Relaxed structures: Si9C7

Hydrostatic pressure was applied to Si9C7. The atoms and the lattice relaxed at each pressure.

Si9C7 (P3m1), unstable to distortion according to a learned potential, relaxed in r2SCAN+rVV10 (VASP) (doubtful: the cell's symmetry or starting geometry may have kept it from a lower structure):
{"group": "P3m1", "cell": {"a": 2.819, "c": 26.231}, "sites": [["C", "1a", 0, 0, 0.1894], ["C", "1a", 0, 0, 0.602], ["C", "1a", 0, 0, 0.7216], ["C", "1a", 0, 0, 0.7804], ["C", "1a", 0, 0, 0.8997], ["C", "1b", "1/3", "2/3", 0.7016], ["C", "1c", "2/3", "1/3", 0.8807], ["Si", "1a", 0, 0, 0.2608], ["Si", "1a", 0, 0, 0.5306], ["Si", "1a", 0, 0, 0.9745], ["Si", "1b", "1/3", "2/3", 0.0697], ["Si", "1b", "1/3", "2/3", 0.1619], ["Si", "1b", "1/3", "2/3", 0.6289], ["Si", "1c", "2/3", "1/3", 0.3479], ["Si", "1c", "2/3", "1/3", 0.4422], ["Si", "1c", "2/3", "1/3", 0.8079]]}

Si9C7 (P3m1), at 2 GPa, relaxed in r2SCAN+rVV10 (VASP):
{"group": "P3m1", "cell": {"a": 2.815, "c": 25.595}, "sites": [["C", "1a", 0, 0, 0.1922], ["C", "1a", 0, 0, 0.5978], ["C", "1a", 0, 0, 0.72], ["C", "1a", 0, 0, 0.7801], ["C", "1a", 0, 0, 0.9021], ["C", "1b", "1/3", "2/3", 0.6996], ["C", "1c", "2/3", "1/3", 0.8827], ["Si", "1a", 0, 0, 0.2652], ["Si", "1a", 0, 0, 0.5247], ["Si", "1a", 0, 0, 0.9786], ["Si", "1b", "1/3", "2/3", 0.07], ["Si", "1b", "1/3", "2/3", 0.164], ["Si", "1b", "1/3", "2/3", 0.6253], ["Si", "1c", "2/3", "1/3", 0.3473], ["Si", "1c", "2/3", "1/3", 0.4421], ["Si", "1c", "2/3", "1/3", 0.8083]]}

Si9C7 (P3m1), at 2 GPa, relaxed in rev-vdW-DF2 (Quantum ESPRESSO):
{"group": "P3m1", "cell": {"a": 2.819, "c": 26.463}, "sites": [["C", "1a", 0, 0, 0.1881], ["C", "1a", 0, 0, 0.6033], ["C", "1a", 0, 0, 0.7224], ["C", "1a", 0, 0, 0.7805], ["C", "1a", 0, 0, 0.8994], ["C", "1b", "1/3", "2/3", 0.7028], ["C", "1c", "2/3", "1/3", 0.8809], ["Si", "1a", 0, 0, 0.2589], ["Si", "1a", 0, 0, 0.5323], ["Si", "1a", 0, 0, 0.9738], ["Si", "1b", "1/3", "2/3", 0.0686], ["Si", "1b", "1/3", "2/3", 0.1602], ["Si", "1b", "1/3", "2/3", 0.6305], ["Si", "1c", "2/3", "1/3", 0.3481], ["Si", "1c", "2/3", "1/3", 0.4417], ["Si", "1c", "2/3", "1/3", 0.8086]]}

Si9C7 (P3m1), at 4 GPa, relaxed in r2SCAN+rVV10 (VASP):
{"group": "P3m1", "cell": {"a": 2.804, "c": 25.431}, "sites": [["C", "1a", 0, 0, 0.1913], ["C", "1a", 0, 0, 0.5974], ["C", "1a", 0, 0, 0.7203], ["C", "1a", 0, 0, 0.7806], ["C", "1a", 0, 0, 0.9032], ["C", "1b", "1/3", "2/3", 0.6998], ["C", "1c", "2/3", "1/3", 0.8838], ["Si", "1a", 0, 0, 0.2647], ["Si", "1a", 0, 0, 0.5241], ["Si", "1a", 0, 0, 0.98], ["Si", "1b", "1/3", "2/3", 0.0687], ["Si", "1b", "1/3", "2/3", 0.1629], ["Si", "1b", "1/3", "2/3", 0.6252], ["Si", "1c", "2/3", "1/3", 0.3468], ["Si", "1c", "2/3", "1/3", 0.4417], ["Si", "1c", "2/3", "1/3", 0.8091]]}

Si9C7 (P3m1), at 4 GPa, relaxed in rev-vdW-DF2 (Quantum ESPRESSO):
{"group": "P3m1", "cell": {"a": 2.807, "c": 26.217}, "sites": [["C", "1a", 0, 0, 0.1887], ["C", "1a", 0, 0, 0.602], ["C", "1a", 0, 0, 0.722], ["C", "1a", 0, 0, 0.7805], ["C", "1a", 0, 0, 0.9003], ["C", "1b", "1/3", "2/3", 0.7023], ["C", "1c", "2/3", "1/3", 0.8818], ["Si", "1a", 0, 0, 0.2599], ["Si", "1a", 0, 0, 0.5305], ["Si", "1a", 0, 0, 0.9753], ["Si", "1b", "1/3", "2/3", 0.0684], ["Si", "1b", "1/3", "2/3", 0.1605], ["Si", "1b", "1/3", "2/3", 0.6295], ["Si", "1c", "2/3", "1/3", 0.3478], ["Si", "1c", "2/3", "1/3", 0.4417], ["Si", "1c", "2/3", "1/3", 0.8089]]}

Si9C7 (P3m1), at 8 GPa, relaxed in r2SCAN+rVV10 (VASP):
{"group": "P3m1", "cell": {"a": 2.814, "c": 24.558}, "sites": [["C", "1a", 0, 0, 0.1908], ["C", "1a", 0, 0, 0.5937], ["C", "1a", 0, 0, 0.7199], ["C", "1a", 0, 0, 0.7822], ["C", "1a", 0, 0, 0.9078], ["C", "1b", "1/3", "2/3", 0.6988], ["C", "1c", "2/3", "1/3", 0.8882], ["Si", "1a", 0, 0, 0.2666], ["Si", "1a", 0, 0, 0.5183], ["Si", "1a", 0, 0, 0.9873], ["Si", "1b", "1/3", "2/3", 0.0665], ["Si", "1b", "1/3", "2/3", 0.1621], ["Si", "1b", "1/3", "2/3", 0.6219], ["Si", "1c", "2/3", "1/3", 0.3432], ["Si", "1c", "2/3", "1/3", 0.4416], ["Si", "1c", "2/3", "1/3", 0.8113]]}

Si9C7 (P3m1), at 8 GPa, relaxed in rev-vdW-DF2 (Quantum ESPRESSO):
{"group": "P3m1", "cell": {"a": 2.794, "c": 25.533}, "sites": [["C", "1a", 0, 0, 0.1922], ["C", "1a", 0, 0, 0.5974], ["C", "1a", 0, 0, 0.7201], ["C", "1a", 0, 0, 0.78], ["C", "1a", 0, 0, 0.9025], ["C", "1b", "1/3", "2/3", 0.7], ["C", "1c", "2/3", "1/3", 0.8836], ["Si", "1a", 0, 0, 0.2649], ["Si", "1a", 0, 0, 0.5245], ["Si", "1a", 0, 0, 0.9791], ["Si", "1b", "1/3", "2/3", 0.0695], ["Si", "1b", "1/3", "2/3", 0.163], ["Si", "1b", "1/3", "2/3", 0.6257], ["Si", "1c", "2/3", "1/3", 0.3471], ["Si", "1c", "2/3", "1/3", 0.4411], ["Si", "1c", "2/3", "1/3", 0.8091]]}
